Relaxed structures: BaAl2ZrO6

Biaxial strain was applied to BaAl2ZrO6 in the (001) plane. Positive strain is tensile. Indices refer to the conventional cell of the ordered crystal (P21/c). The atoms and the rest of the lattice relaxed, so that the only stress is the imposed one.

BaAl2ZrO6 (P21/c), unstable to distortion according to a learned potential, relaxed in PBEsol (VASP):
{"group": "P2_1/c", "cell": {"a": 5.505, "b": 5.195, "c": 10.527, "beta": 115.47}, "sites": [["Al", "4e", 0.165, 0.5014, 0.7452], ["Ba", "2c", 0, 0, 0.5], ["O", "4e", 0.1494, 0.1849, 0.8162], ["O", "4e", 0.2694, 0.5154, 0.6117], ["O", "4e", 0.3375, 0.6707, 0.9004], ["Zr", "2b", 0.5, 0, 0]]}

BaAl2ZrO6 (P21/c), -2.4% biaxial strain in the (001) plane, relaxed in r2SCAN (VASP):
{"group": "P2_1/c", "cell": {"a": 5.386, "b": 5.074, "c": 10.703, "beta": 114.39}, "sites": [["Al", "4e", 0.1707, 0.5022, 0.7461], ["Ba", "2c", 0, 0, 0.5], ["O", "4e", 0.1485, 0.1811, 0.8129], ["O", "4e", 0.2641, 0.5243, 0.6104], ["O", "4e", 0.3515, 0.6644, 0.8978], ["Zr", "2b", 0.5, 0, 0]]}

BaAl2ZrO6 (P21/c), -2.4% biaxial strain in the (001) plane, relaxed in PBEsol (VASP):
{"group": "P2_1/c", "cell": {"a": 5.373, "b": 5.07, "c": 10.694, "beta": 114.46}, "sites": [["Al", "4e", 0.1691, 0.5008, 0.7456], ["Ba", "2c", 0, 0, 0.5], ["O", "4e", 0.1519, 0.18, 0.8148], ["O", "4e", 0.2639, 0.5229, 0.6097], ["O", "4e", 0.3469, 0.6651, 0.8986], ["Zr", "2b", 0.5, 0, 0]]}

BaAl2ZrO6 (P21/c), -1.2% biaxial strain in the (001) plane, relaxed in r2SCAN (VASP):
{"group": "P2_1/c", "cell": {"a": 5.452, "b": 5.136, "c": 10.623, "beta": 114.87}, "sites": [["Al", "4e", 0.1686, 0.5027, 0.7459], ["Ba", "2c", 0, 0, 0.5], ["O", "4e", 0.1473, 0.1838, 0.8136], ["O", "4e", 0.2665, 0.5211, 0.6113], ["O", "4e", 0.3468, 0.6674, 0.8986], ["Zr", "2b", 0.5, 0, 0]]}

BaAl2ZrO6 (P21/c), -1.2% biaxial strain in the (001) plane, relaxed in PBEsol (VASP):
{"group": "P2_1/c", "cell": {"a": 5.439, "b": 5.132, "c": 10.611, "beta": 114.96}, "sites": [["Al", "4e", 0.1668, 0.5011, 0.7453], ["Ba", "2c", 0, 0, 0.5], ["O", "4e", 0.1506, 0.1827, 0.8156], ["O", "4e", 0.2667, 0.5191, 0.6107], ["O", "4e", 0.3417, 0.6681, 0.8994], ["Zr", "2b", 0.5, 0, 0]]}

BaAl2ZrO6 (P21/c), +1.2% biaxial strain in the (001) plane, relaxed in r2SCAN (VASP):
{"group": "P2_1/c", "cell": {"a": 5.584, "b": 5.261, "c": 10.46, "beta": 115.88}, "sites": [["Al", "4e", 0.1656, 0.5033, 0.7458], ["Ba", "2c", 0, 0, 0.5], ["O", "4e", 0.1449, 0.1879, 0.8145], ["O", "4e", 0.2717, 0.5143, 0.6134], ["O", "4e", 0.3391, 0.6725, 0.9007], ["Zr", "2b", 0.5, 0, 0]]}

BaAl2ZrO6 (P21/c), +1.2% biaxial strain in the (001) plane, relaxed in PBEsol (VASP):
{"group": "P2_1/c", "cell": {"a": 5.571, "b": 5.257, "c": 10.441, "beta": 115.98}, "sites": [["Al", "4e", 0.1637, 0.5016, 0.7451], ["Ba", "2c", 0, 0, 0.5], ["O", "4e", 0.1481, 0.1867, 0.8165], ["O", "4e", 0.2722, 0.5119, 0.6128], ["O", "4e", 0.3342, 0.6731, 0.9014], ["Zr", "2b", 0.5, 0, 0]]}

BaAl2ZrO6 (P21/c), +2.4% biaxial strain in the (001) plane, relaxed in r2SCAN (VASP):
{"group": "P2_1/c", "cell": {"a": 5.65, "b": 5.324, "c": 10.377, "beta": 116.4}, "sites": [["Al", "4e", 0.1648, 0.5036, 0.7458], ["Ba", "2c", 0, 0, 0.5], ["O", "4e", 0.1436, 0.1895, 0.8145], ["O", "4e", 0.2742, 0.5114, 0.6144], ["O", "4e", 0.3368, 0.6746, 0.9018], ["Zr", "2b", 0.5, 0, 0]]}

BaAl2ZrO6 (P21/c), +2.4% biaxial strain in the (001) plane, relaxed in PBEsol (VASP):
{"group": "P2_1/c", "cell": {"a": 5.637, "b": 5.32, "c": 10.354, "beta": 116.51}, "sites": [["Al", "4e", 0.1629, 0.5018, 0.7452], ["Ba", "2c", 0, 0, 0.5], ["O", "4e", 0.1467, 0.1883, 0.8166], ["O", "4e", 0.2751, 0.5085, 0.6141], ["O", "4e", 0.3318, 0.6752, 0.9027], ["Zr", "2b", 0.5, 0, 0]]}

BaAl2ZrO6 (P21/c), +2.4% biaxial strain in the (001) plane, other dimensions held, relaxed in r2SCAN (VASP):
{"group": "P2_1/c", "cell": {"a": 5.651, "b": 5.324, "c": 10.589, "beta": 115.9}, "sites": [["Al", "4e", 0.1655, 0.5073, 0.7459], ["Ba", "2c", 0, 0, 0.5], ["O", "4e", 0.1428, 0.1939, 0.816], ["O", "4e", 0.2752, 0.514, 0.6154], ["O", "4e", 0.335, 0.6773, 0.8999], ["Zr", "2b", 0.5, 0, 0]]}

BaAl2ZrO6 (P21/c), +2.4% biaxial strain in the (001) plane, other dimensions held, relaxed in PBEsol (VASP):
{"group": "P2_1/c", "cell": {"a": 5.637, "b": 5.32, "c": 10.574, "beta": 116.0}, "sites": [["Al", "4e", 0.1632, 0.5055, 0.7452], ["Ba", "2c", 0, 0, 0.5], ["O", "4e", 0.1464, 0.193, 0.8186], ["O", "4e", 0.2764, 0.5106, 0.6151], ["O", "4e", 0.3287, 0.6785, 0.9005], ["Zr", "2b", 0.5, 0, 0]]}
